Relaxed structures: Sb2SeTe2

In Sb2SeTe2, one Te atom in 14 was replaced by Si, Cl or Ge. All runs used one cell of 35 atoms, in which the atoms and the lattice relaxed.

Si substituting for Te in Sb2SeTe2 (R-3m), 1 in 14, relaxed in r2SCAN+D3(BJ):
{"group": "R3", "cell": {"a": 11.033, "c": 30.25}, "sites": [["Sb", "3a", 0, 0, 0.1799], ["Sb", "3a", 0, 0, 0.9612], ["Sb", "9b", 0.0437, 0.2356, 0.8455], ["Sb", "9b", 0.0488, 0.2399, 0.6276], ["Sb", "9b", 0.1442, 0.7189, 0.1777], ["Sb", "9b", 0.154, 0.7111, 0.9738], ["Se", "3a", 0, 0, 0.5718], ["Se", "9b", 0.0485, 0.2452, 0.2364], ["Se", "9b", 0.1422, 0.7123, 0.5703], ["Si", "3a", 0, 0, 0.354], ["Te", "3a", 0, 0, 0.7863], ["Te", "9b", 0.0459, 0.2375, 0.0213], ["Te", "9b", 0.0474, 0.236, 0.453], ["Te", "9b", 0.1457, 0.716, 0.3548], ["Te", "9b", 0.1459, 0.7145, 0.7885]]}

Si substituting for Te in Sb2SeTe2 (R-3m), 1 in 14, relaxed in rVV10:
{"group": "R3", "cell": {"a": 11.3, "c": 30.236}, "sites": [["Sb", "3a", 0, 0, 0.5343], ["Sb", "3a", 0, 0, 0.7492], ["Sb", "9b", 0.0442, 0.2357, 0.416], ["Sb", "9b", 0.0477, 0.2396, 0.201], ["Sb", "9b", 0.1446, 0.7188, 0.748], ["Sb", "9b", 0.1532, 0.7118, 0.5457], ["Se", "3a", 0, 0, 0.1431], ["Se", "9b", 0.0476, 0.2448, 0.8082], ["Se", "9b", 0.143, 0.7125, 0.1416], ["Si", "3a", 0, 0, 0.926], ["Te", "3a", 0, 0, 0.3557], ["Te", "9b", 0.0458, 0.2374, 0.5951], ["Te", "9b", 0.0476, 0.2349, 0.0223], ["Te", "9b", 0.1455, 0.7161, 0.9285], ["Te", "9b", 0.1455, 0.7148, 0.3576]]}

Cl substituting for Te in Sb2SeTe2 (R-3m), 1 in 14, relaxed in r2SCAN+D3(BJ):
{"group": "R3", "cell": {"a": 11.198, "c": 30.04}, "sites": [["Cl", "3a", 0, 0, 0.939], ["Sb", "3a", 0, 0, 0.1042], ["Sb", "3a", 0, 0, 0.32], ["Sb", "9b", 0.0496, 0.8016, 0.9914], ["Sb", "9b", 0.051, 0.814, 0.7722], ["Sb", "9b", 0.1389, 0.4245, 0.1088], ["Sb", "9b", 0.1416, 0.4294, 0.3208], ["Se", "3a", 0, 0, 0.7149], ["Se", "9b", 0.0374, 0.7985, 0.3774], ["Se", "9b", 0.1411, 0.4261, 0.715], ["Te", "3a", 0, 0, 0.4969], ["Te", "9b", 0.0467, 0.8083, 0.5984], ["Te", "9b", 0.0494, 0.8115, 0.1624], ["Te", "9b", 0.1424, 0.4269, 0.9316], ["Te", "9b", 0.1455, 0.4317, 0.497]]}

Cl substituting for Te in Sb2SeTe2 (R-3m), 1 in 14, relaxed in rVV10:
{"group": "R3", "cell": {"a": 11.412, "c": 30.055}, "sites": [["Cl", "3a", 0, 0, 0.651], ["Sb", "3a", 0, 0, 0.0319], ["Sb", "3a", 0, 0, 0.8207], ["Sb", "9b", 0.0495, 0.8135, 0.4887], ["Sb", "9b", 0.0498, 0.8035, 0.7044], ["Sb", "9b", 0.1391, 0.4246, 0.8247], ["Sb", "9b", 0.1423, 0.4296, 0.0329], ["Se", "3a", 0, 0, 0.4291], ["Se", "9b", 0.0364, 0.7982, 0.0917], ["Se", "9b", 0.1417, 0.427, 0.4289], ["Te", "3a", 0, 0, 0.214], ["Te", "9b", 0.0477, 0.8083, 0.3096], ["Te", "9b", 0.0492, 0.8112, 0.8799], ["Te", "9b", 0.142, 0.4262, 0.6426], ["Te", "9b", 0.1469, 0.4327, 0.2145]]}

Ge substituting for Te in Sb2SeTe2 (R-3m), 1 in 14, relaxed in r2SCAN+D3(BJ):
{"group": "R3", "cell": {"a": 11.042, "c": 30.26}, "sites": [["Ge", "3a", 0, 0, 0.9294], ["Sb", "3a", 0, 0, 0.1058], ["Sb", "3a", 0, 0, 0.3245], ["Sb", "9b", 0.0451, 0.8182, 0.9787], ["Sb", "9b", 0.0525, 0.811, 0.7748], ["Sb", "9b", 0.1416, 0.4272, 0.3249], ["Sb", "9b", 0.1417, 0.4312, 0.1067], ["Se", "3a", 0, 0, 0.714], ["Se", "9b", 0.0456, 0.8088, 0.3821], ["Se", "9b", 0.137, 0.4217, 0.7162], ["Te", "3a", 0, 0, 0.4992], ["Te", "9b", 0.0479, 0.8126, 0.1638], ["Te", "9b", 0.0481, 0.8122, 0.5978], ["Te", "9b", 0.1423, 0.4301, 0.9312], ["Te", "9b", 0.1442, 0.4301, 0.4994]]}

Ge substituting for Te in Sb2SeTe2 (R-3m), 1 in 14, relaxed in rVV10:
{"group": "R3", "cell": {"a": 11.314, "c": 30.237}, "sites": [["Ge", "3a", 0, 0, 0.9284], ["Sb", "3a", 0, 0, 0.1077], ["Sb", "3a", 0, 0, 0.3227], ["Sb", "9b", 0.0457, 0.8166, 0.9786], ["Sb", "9b", 0.0523, 0.8115, 0.7759], ["Sb", "9b", 0.1406, 0.4277, 0.3229], ["Sb", "9b", 0.1422, 0.4311, 0.1077], ["Se", "3a", 0, 0, 0.7141], ["Se", "9b", 0.0462, 0.8098, 0.3823], ["Se", "9b", 0.137, 0.4223, 0.7158], ["Te", "3a", 0, 0, 0.5012], ["Te", "9b", 0.048, 0.8117, 0.5955], ["Te", "9b", 0.048, 0.8121, 0.1661], ["Te", "9b", 0.1423, 0.4299, 0.9289], ["Te", "9b", 0.1456, 0.4313, 0.5015]]}
